Relaxed structures: ScInO3

In ScInO3, every In atom was replaced by Al, Ga, Y or Bi. Each began in the structure of ScInO3, and the atoms and the lattice relaxed within its symmetry.

ScAlO3 (R32), relaxed in PBEsol (Quantum ESPRESSO):
{"group": "R32", "cell": {"a": 5.056, "c": 13.537}, "sites": [["Al", "6c", 0, 0, 0.3972], ["O", "9d", 0, 0.3272, 0], ["O", "9e", 0, 0.719, 0.5], ["Sc", "6c", 0, 0, 0.1062]]}

ScGaO3 (R32), relaxed in PBEsol (Quantum ESPRESSO):
{"group": "R32", "cell": {"a": 5.141, "c": 13.901}, "sites": [["Ga", "6c", 0, 0, 0.3951], ["O", "9d", 0, 0.3148, 0], ["O", "9e", 0, 0.7101, 0.5], ["Sc", "6c", 0, 0, 0.1063]]}

ScBiO3 (R32), relaxed in PBEsol (Quantum ESPRESSO):
{"group": "R32", "cell": {"a": 5.704, "c": 14.731}, "sites": [["Bi", "6c", 0, 0, 0.3904], ["O", "9d", 0, 0.267, 0], ["O", "9e", 0, 0.6657, 0.5], ["Sc", "6c", 0, 0, 0.1061]]}

ScGaO3 (R32), held on the lattice of ScInO3, relaxed in PBEsol (Quantum ESPRESSO):
{"group": "R32", "cell": {"a": 5.399, "c": 14.445}, "sites": [["Ga", "6c", 0, 0, 0.3961], ["O", "9d", 0, 0.3119, 0], ["O", "9e", 0, 0.7091, 0.5], ["Sc", "6c", 0, 0, 0.1063]]}
